Relaxed structures: AgInSn

A uniaxial stress strained AgInSn along [001]. Positive strain is tensile. Indices refer to the conventional cell of the ordered crystal (C2/m). The atoms and the rest of the lattice relaxed, so that the only stress is the imposed one.

AgInSn (C2/m), relaxed in r2SCAN:
{"group": "C2/m", "cell": {"a": 7.876, "b": 4.547, "c": 8.71, "beta": 107.56}, "sites": [["Ag", "4i", 0.0891, 0, 0.2639], ["In", "4i", 0.2043, 0, 0.6165], ["Sn", "4i", 0.1274, 0.5, 0.8843]]}

AgInSn (C2/m), relaxed in HSE06 (doubtful: it relaxed to a cell whose proportions differ from the given one's by over 8%):
{"group": "C2/m", "cell": {"a": 8.151, "b": 4.725, "c": 8.303, "beta": 110.38}, "sites": [["Ag", "4i", 0.0832, 0, 0.2514], ["In", "4i", 0.2091, 0, 0.627], ["Sn", "4i", 0.131, 0.5, 0.8839]]}

AgInSn (C2/m), -2% uniaxial strain along [001], relaxed in r2SCAN:
{"group": "C2/m", "cell": {"a": 7.937, "b": 4.57, "c": 8.531, "beta": 106.4}, "sites": [["Ag", "4i", 0.089, 0, 0.2628], ["In", "4i", 0.2064, 0, 0.6186], ["Sn", "4i", 0.1231, 0.5, 0.8826]]}

AgInSn (C2/m), -2% uniaxial strain along [001], relaxed in PBEsol:
{"group": "C2/m", "cell": {"a": 7.933, "b": 4.536, "c": 8.362, "beta": 106.71}, "sites": [["Ag", "4i", 0.0868, 0, 0.2587], ["In", "4i", 0.2064, 0, 0.6191], ["Sn", "4i", 0.1254, 0.5, 0.8834]]}

AgInSn (C2/m), -1% uniaxial strain along [001], relaxed in r2SCAN:
{"group": "C2/m", "cell": {"a": 7.901, "b": 4.559, "c": 8.618, "beta": 106.86}, "sites": [["Ag", "4i", 0.0894, 0, 0.2633], ["In", "4i", 0.2053, 0, 0.6174], ["Sn", "4i", 0.1244, 0.5, 0.8835]]}

AgInSn (C2/m), -1% uniaxial strain along [001], relaxed in PBEsol:
{"group": "C2/m", "cell": {"a": 7.891, "b": 4.526, "c": 8.447, "beta": 106.95}, "sites": [["Ag", "4i", 0.0874, 0, 0.2597], ["In", "4i", 0.2056, 0, 0.6179], ["Sn", "4i", 0.1258, 0.5, 0.8838]]}

AgInSn (C2/m), -1% uniaxial strain along [001], relaxed in HSE06 (doubtful: it relaxed to a cell whose proportions differ from the given one's by over 8%):
{"group": "C2/m", "cell": {"a": 8.185, "b": 4.726, "c": 8.218, "beta": 110.02}, "sites": [["Ag", "4i", 0.0823, 0, 0.2503], ["In", "4i", 0.21, 0, 0.6274], ["Sn", "4i", 0.1305, 0.5, 0.8835]]}

AgInSn (C2/m), +1% uniaxial strain along [001], relaxed in r2SCAN:
{"group": "C2/m", "cell": {"a": 7.858, "b": 4.529, "c": 8.792, "beta": 107.8}, "sites": [["Ag", "4i", 0.0891, 0, 0.2643], ["In", "4i", 0.2033, 0, 0.6153], ["Sn", "4i", 0.1289, 0.5, 0.8852]]}

AgInSn (C2/m), +1% uniaxial strain along [001], relaxed in PBEsol:
{"group": "C2/m", "cell": {"a": 7.817, "b": 4.515, "c": 8.618, "beta": 107.9}, "sites": [["Ag", "4i", 0.0876, 0, 0.2612], ["In", "4i", 0.2044, 0, 0.6162], ["Sn", "4i", 0.1285, 0.5, 0.8847]]}

AgInSn (C2/m), +1% uniaxial strain along [001], relaxed in HSE06 (doubtful: it relaxed to a cell whose proportions differ from the given one's by over 8%):
{"group": "C2/m", "cell": {"a": 8.137, "b": 4.715, "c": 8.387, "beta": 110.93}, "sites": [["Ag", "4i", 0.0826, 0, 0.2527], ["In", "4i", 0.2091, 0, 0.6266], ["Sn", "4i", 0.1336, 0.5, 0.8834]]}

AgInSn (C2/m), +2% uniaxial strain along [001], relaxed in r2SCAN:
{"group": "C2/m", "cell": {"a": 7.838, "b": 4.508, "c": 8.879, "beta": 107.87}, "sites": [["Ag", "4i", 0.0893, 0, 0.2647], ["In", "4i", 0.2022, 0, 0.6138], ["Sn", "4i", 0.1299, 0.5, 0.8862]]}

AgInSn (C2/m), +2% uniaxial strain along [001], relaxed in PBEsol:
{"group": "C2/m", "cell": {"a": 7.792, "b": 4.502, "c": 8.703, "beta": 108.14}, "sites": [["Ag", "4i", 0.0878, 0, 0.2619], ["In", "4i", 0.2036, 0, 0.6152], ["Sn", "4i", 0.1296, 0.5, 0.8853]]}

AgInSn (C2/m), +2% uniaxial strain along [001], other dimensions held, relaxed in r2SCAN:
{"group": "C2/m", "cell": {"a": 7.885, "b": 4.55, "c": 8.879, "beta": 107.82}, "sites": [["Ag", "4i", 0.0895, 0, 0.2654], ["In", "4i", 0.2033, 0, 0.6156], ["Sn", "4i", 0.1289, 0.5, 0.8848]]}

AgInSn (C2/m), +2% uniaxial strain along [001], other dimensions held, relaxed in HSE06 (doubtful: it relaxed to a cell whose proportions differ from the given one's by over 8%):
{"group": "C2/m", "cell": {"a": 8.167, "b": 4.725, "c": 8.468, "beta": 110.71}, "sites": [["Ag", "4i", 0.0814, 0, 0.2545], ["In", "4i", 0.2106, 0, 0.6268], ["Sn", "4i", 0.1356, 0.5, 0.883]]}
